Crystal record: Y6AuSe5 (C2/m)

The starting structure is a calculated one from the Alexandria database (agm006121018).

How was it computed?
We optimised the atoms and lattice with plane-wave PBEsol in our DFT code, keeping the symmetry. We then ran the hybrid HSE06 (our DFT code) and r2SCAN (VASP) on the result. For comparison we relaxed it with the machine-learned potential PET-MAD-S 1.6.

Computing times, on virtual CPUs of a shared AMD EPYC server
Method | k-points | One run
PBEsol (our DFT code) | 5×5×5 | 56 s on 1 CPU
r2SCAN (VASP) | 5×5×5 | not given
HSE06 (our DFT code) | 5×5×5 | 54 s on 8 CPUs
PET-MAD-S 1.6 | n/a | under 1 s on 1 CPU
One run is the wall time to compute the 12-atom cell from scratch, at fixed geometry with those k-points, plus any analysis of its bands, orbitals and charges, which differs between methods.

HSE06 tends to make a metal's bands too wide and its moments too large, so a GGA is often nearer to measurement. The density of states is a broadened average over interpolated bands, and can be 20% or more from the value at the Fermi level itself.

Where are the atoms?
The crystal is monoclinic (C2/m). Its primitive cell in POSCAR format:
Y6AuSe5
1.0
3.5042 -6.0721 -0.0007
3.5042 6.0721 -0.0007
-2.3366 0 6.6018
Se Y Au
5 6 1
Direct
0.5 0.5 0.5
0.6654 0.3346 0
0.3346 0.6654 0
0.8307 0.1693 0.5
0.1693 0.8307 0.5
0.2491 0.2491 0.7503
0.7509 0.7509 0.2497
0.0814 0.4151 0.2476
0.9186 0.5849 0.7524
0.5849 0.9186 0.7524
0.4151 0.0814 0.2476
0 0 0

What does the calculation predict?
Property | Method and value
Formation energy (eV/atom) | PBEsol gives −1.715, PET-MAD-S 1.6 gives −1.849
Volume per atom (Å³) | PBEsol gives 23.41, PET-MAD-S 1.6 gives 24.89
Bulk modulus (GPa) | PBEsol gives 81, PET-MAD-S 1.6 gives 61
Density of states within 0.4 eV of E_F (states/eV per atom) | PBEsol gives 0.40, HSE06 gives 0.31, r2SCAN gives 0.36
Shear modulus (GPa) | PBEsol gives 42, PET-MAD-S 1.6 gives 33
Debye temperature from elasticity (K) | PBEsol gives 292, PET-MAD-S 1.6 gives 260

It has no band gap in PBEsol, and the states at the Fermi level are mainly Y d. It has none in HSE06 either.

What is known of its stability?
At 0 K, PBEsol finds no imaginary vibration at the zone centre.